Crystal record: Mn2GeAl (P4/mmm)

This crystal was modelled from Mn2GaAl (P4/mmm) by replacing Ga by Ge.

Our DFT code relaxed the cell in PBEsol, with our DFT code's soft PAW datasets, plane waves to 420 eV, Gaussian smearing of 0.1 eV. That geometry also served for the hybrid HSE06 (our DFT code). A copy was also relaxed with the machine-learned potential MACE-MPA-0.

Computing times, on virtual CPUs of a shared AMD EPYC server
Method | k-points | One run
PBEsol (our DFT code) | 12×12×7 | 27 s on 1 CPU
HLE17 (VASP) | 12×12×7 | not given
HSE06 (our DFT code) | 10×10×6 | 51 s on 4 CPUs
HSE03 (our DFT code) | 10×10×6 | 37 s on 4 CPUs
RPA@PBEsol (VASP) | n/a | not given
MACE-MPA-0 | n/a | under 1 s on 1 CPU
PBEsol+DMFT (w2dynamics) | 20×20×10 | not given
One run is the wall time to compute the 4-atom cell from scratch, at fixed geometry with those k-points, plus any analysis of its bands, orbitals and charges, which differs between methods. The RPA's time for a cell covers about twenty starts of its program, on the primitive cell and several k-meshes, which count as one run. DMFT's k-points and times are for primitive cells, which can have fewer atoms, and one run covers its bands and all the iterations of its loop.

The formation energy's elemental references include antiferromagnetic fcc Mn. HSE06 tends to make a metal's bands too wide and its moments too large, so a GGA is often nearer to measurement. The density of states is a broadened average over interpolated bands, and can be 20% or more from the value at the Fermi level itself. Bulk Mn2GeAl was computed with parallel spins. At its relaxed geometry under PBEsol, the lower of two antiparallel starts ends within 15 meV per magnetic atom, so the true order is left open. A review of the runs doubts the formation energy from HSE06 (our DFT code), as the result may owe much to the strain of another method's geometry.

Property | Method and value
Formation energy (eV/atom) | PBEsol gives −0.131, MACE-MPA-0 gives −0.151
Spin moment per atom (μB) | PBEsol gives 0.64, HSE06 gives 1.52
Volume per atom (Å³) | PBEsol gives 12.13, MACE-MPA-0 gives 13.04
Bulk modulus (GPa) | PBEsol gives 182
Density of states at E_F (states/eV per atom) | PBEsol gives 1.03, HSE06 gives 0.46
Shear modulus (GPa) | PBEsol gives 63

It has no band gap in PBEsol, and the states at the Fermi level are mainly Mn d. It has none in HSE06 or HSE03 either. r2SCAN in the program VASP has no result, as it relaxes the crystal to another structure. Dynamical mean-field theory (PBEsol+DMFT in w2dynamics; U = 6 eV and J = 0.76 eV on Mn d) describes the paramagnet at 600 K. Such results depend on U and J. The paramagnet is a metal whose quasiparticles are damped, so its mass enhancement is rough. It has a mass enhancement of 2.5 and unscreened d moments of up to 1.2 μB.

At 0 K, PBEsol finds no imaginary vibration at the zone centre, though MACE-MPA-0 finds it unstable against strain. The RPA's numerical error is about 5 meV per atom in a crystal with a clear gap and 15 in one without (40 in a magnetic metal), or at times three times that, so it doesn't resolve smaller differences. Its formation energies count from magnetic elements whose own energies can be 0.1 to 0.2 eV per atom off. In RPA@PBEsol (VASP), at the PBEsol geometry and so with some strain energy, this crystal's formation energy from the elements is −0.091 eV/atom.

The crystal is tetragonal (P4/mmm). Its primitive cell in extended XYZ format, in Å:
4
Lattice="2.9108 0 0 0 2.9108 0 0 0 5.7264" pbc="T T T"
Al 1.455 1.455 2.863
Mn 0 0 1.339
Mn 0 0 4.387
Ge 1.455 1.455 0